Crystal record: TiCrCl6 (C2)

The starting structure is that of CrCl3 (C2/m), with half of the Cr replaced by Ti in one ordered arrangement.

How was it computed?
Structure relaxed by rev-vdW-DF2 in the program VASP.

Computing times, on virtual CPUs of a shared server
Method | k-points | One run
rev-vdW-DF2 (VASP) | 5×5×5 | 4.2 min on 6 CPUs
One run is the wall time to compute the 8-atom cell from scratch, at fixed geometry with those k-points, plus any analysis of its bands, orbitals and charges, which differs between methods.

The spins were started parallel, and another order may lie lower.

Where are the atoms?
data_TiCrCl6
_symmetry_space_group_name_H-M 'C2'
_symmetry_Int_Tables_number 5
_cell_length_a 6.091
_cell_length_b 10.535
_cell_length_c 6.097
_cell_angle_alpha 90
_cell_angle_beta 109.21
_cell_angle_gamma 90
loop_
_atom_site_label
_atom_site_fract_x
_atom_site_fract_y
_atom_site_fract_z
Cl1 0.2412 0.1771 0.266
Cl2 0.2195 0.0024 0.7377
Cl3 0.2517 0.3205 0.7347
Ti1 0 0.8335 0.5
Cr1 0 0.1666 0.5

Ti has 6 Cl at 2.40 Å; Cr has 6 Cl at 2.36 to 2.37 Å.

What does the calculation predict?
Property | rev-vdW-DF2
Band gap (eV) | 0.05
Formation energy (eV/atom) | −1.514
Spin moment per atom (μB) | 0.50
Volume per atom (Å³) | 23.09

The rev-vdW-DF2 gap is so narrow that the bands may be crossed or inverted. Local-orbital LDA in the program CP2K has no result, as it didn't converge within the allowed steps.